Crystal record: Ga7P3As3Sb (R3m)

The starting structure is that of GaP (F-43m), with 3/7 of the P replaced by As and 1/7 of the P replaced by Sb in one ordered arrangement.

How was it computed?
r2SCAN: meta-GGA DFT (our DFT code), gave the structure
G0W0@r2SCAN: many-body GW (VASP), at the r2SCAN geometry

Computing times, on virtual CPUs of a shared Intel Xeon server
Method | k-points | One run
r2SCAN (our DFT code) | 7×7×7 | 2.8 min on 4 CPUs
TM (VASP) | 7×7×7 | not given
HSE06 (our DFT code) | 4×4×4 | 2.4 min on 4 CPUs
HISS+SOC (our DFT code) | 4×4×4 | 5 min on 16 CPUs
G0W0@r2SCAN (VASP) | 3×3×3 | not given
One run is the wall time to compute the 14-atom cell from scratch, at fixed geometry with those k-points, plus any analysis of its bands, orbitals and charges, which differs between methods.

The G0W0@r2SCAN gap is rough, as its basis and k-mesh aren't fully converged. Spin-orbit coupling is left out of the properties listed below, though the crystal holds Sb. The formation energy's elemental references include orthorhombic P. For the thermal conductivity, force constants were fitted to randomly displaced supercells, with k-meshes of their own, for the phonons' Boltzmann equation with three-phonon, four-phonon and isotope scattering. The crystal is perfect, ordered and at its 0 K volume, and conduction and scattering by electrons are left out. With r2SCAN or PBEsol, half of about 90 measured crystals came within a fifth and nine in ten within a factor of 2, not counting the softest and most anharmonic, for which no value is given. Where a gap was too narrow for Born charges, long-range dipole forces are left out, which in tests changed a value by up to about 10%. A random alloy can conduct several times less than an ordered one, and tens of times less if its masses differ widely. A learned potential lacks long-range dipole forces, and is typically 10 to 25% from DFT.

What does the calculation predict?
Property | Method and value
Band gap (eV) | r2SCAN gives 0.21, G0W0@r2SCAN gives 0.87
Formation energy (eV/atom) | r2SCAN gives −0.415
Volume per atom (Å³) | r2SCAN gives 22.46
Mean lattice thermal conductivity at 300 K (W/(m K)) | r2SCAN gives 23.2

The r2SCAN gap is so narrow that the bands may be crossed or inverted. PBEsol in our DFT code disagrees on the formation energy, giving −0.292 eV/atom.

What is known of its stability?
At 0 K, r2SCAN finds no imaginary vibration at the zone centre.

Where are the atoms?
data_Ga7P3As3Sb
_symmetry_space_group_name_H-M 'R3m'
_symmetry_Int_Tables_number 160
_cell_length_a 3.988
_cell_length_b 3.988
_cell_length_c 68.488
_cell_angle_alpha 90
_cell_angle_beta 90
_cell_angle_gamma 120
loop_
_atom_site_label
_atom_site_fract_x
_atom_site_fract_y
_atom_site_fract_z
P1 0 0 0.1814
P2 0 0 0.6079
P3 0 0 0.3199
Ga1 0 0 0.9973
Ga2 0 0 0.7119
Ga3 0 0 0.4265
Ga4 0 0 0.1471
Ga5 0 0 0.8588
Ga6 0 0 0.5734
Ga7 0 0 0.2853
As1 0 0 0.0332
As2 0 0 0.7477
As3 0 0 0.8946
Sb1 0 0 0.4649